Computed properties of V2MoWO8 (P1)

This crystal was built from HfWO4 (Pc; itself made from HfO2 by substitution) by replacing Hf by V, then replacing 50% of the W by Mo in an ordered pattern. The last PBE run on this cell left a force of 0.35 eV/Å and a stress of 1.7 GPa, so it isn't at rest in the electronic state that this run found.

PBE: plane-wave DFT (VASP), gave the structure
MACE-MPA-0: machine-learned potential, relaxed for itself
r2SCAN: meta-GGA DFT (VASP), at the PBE geometry

Computing times, on virtual CPUs of a shared server
Method | k-points | One run
PBE (VASP) | 6×6×6 | 4 min on 12 CPUs
r2SCAN (VASP) | 6×6×6 | 5.4 min on 16 CPUs
MACE-MPA-0 | n/a | under 1 s on 1 CPU
One run is the wall time to compute the 12-atom cell from scratch, at fixed geometry with those k-points, plus any analysis of its bands, orbitals and charges, which differs between methods.

The density of states is a broadened average over interpolated bands, and can be 20% or more from the value at the Fermi level itself. PBE often misses the gap of magnetic compounds like this one. The spins were started parallel, and another order may lie lower.

The crystal is triclinic, P1 (No. 1), with a = 4.945 Å, b = 4.955 Å, c = 5.128 Å, α = 90.1°, β = 101.3°, γ = 90.7°. Its sites are O (0.546, 0.498, 0.010), (0.447, 0.991, 0.495), (0.455, 0.005, 0.986), (0.564, 0.512, 0.515), (0.936, 0.069, 0.651), (0.047, 0.572, 0.852), (0.067, 0.423, 0.354), (0.934, 0.919, 0.144); V (0.275, 0.706, 0.199), (0.279, 0.296, 0.699); Mo (0.727, 0.214, 0.299); W (0.722, 0.793, 0.796).

At 0 K, MACE-MPA-0 finds no imaginary vibration at the zone centre.

Property | Method and value
Formation energy (eV/atom) | PBE gives −2.011
Spin moment per atom (μB) | PBE gives 0.33, r2SCAN gives 0.50
Volume per atom (Å³) | PBE gives 10.27, MACE-MPA-0 gives 10.78
Bulk modulus (GPa) | MACE-MPA-0 gives 185
Density of states within 0.4 eV of E_F (states/eV per atom) | PBE gives 0.52, r2SCAN gives 0.23

It has no band gap in PBE, and the states at the Fermi level are mainly Mo d, V d and W d. In GPAW, PBE converged to another spin state.